Tetragonal HfNbCSi from first principles

HfNbCSi was derived from HfZrCSi (P4/mmm; itself made from HfZrC2 by substitution) by replacing Zr by Nb.

How was it computed?
The DFT code relaxed the cell in PBEsol, with the DFT code's soft PAW datasets, plane waves to 420 eV, Gaussian smearing of 0.1 eV. A copy was also relaxed with the machine-learned potential PET-OMat-S and r2SCAN.

Computing times, on virtual CPUs of a shared Intel Xeon (Granite Rapids) server
Method | k-points | One run
PBEsol | 10×10×7 | 20 s on 1 CPU
r2SCAN | 10×10×7 | 20 s on 1 CPU
PET-OMat-S | n/a | under 1 s on 1 CPU
One run is the wall time to compute the 4-atom cell from scratch, at fixed geometry with those k-points, plus any analysis of its bands, orbitals and charges, which differs between methods.

A machine-learned potential finds that this structure, once disturbed, distorts and gains at least 102 meV per atom. The density of states is a broadened average over interpolated bands, and can be 20% or more from the value at the Fermi level itself. PBEsol: This metal's phonons change too much with the k-mesh or smearing to give. The formation energy's elemental references include diamond-cubic C.

Where are the atoms?
The crystal is tetragonal, P4/mmm (No. 123), with a = 3.470 Å, c = 4.844 Å. Its sites are C 1b (0, 0, 1/2); Si 1c (1/2, 1/2, 0); Nb 1d (1/2, 1/2, 1/2); Hf 1a (0, 0, 0).

What is known of its stability?
At 0 K, PBEsol finds no imaginary vibration at the zone centre, though r2SCAN finds it unstable, with imaginary vibration at the zone centre (down to 65i cm⁻¹).

What does the calculation predict?
Property | PBEsol | PET-OMat-S | r2SCAN
Formation energy (eV/atom) | −0.137 | −0.098 | −0.173
Volume per atom (Å³) | 14.58 | 15.11 | 14.93
Bulk modulus (GPa) | 182 | 159 | n/a
Density of states at E_F (states/eV per atom) | 0.42 | n/a | 0.42
Shear modulus (GPa) | 106 | 78 | n/a
Debye temperature from elasticity (K) | 469 | 406 | n/a

It has no band gap in PBEsol, and the states at the Fermi level are mainly Nb d and Hf d.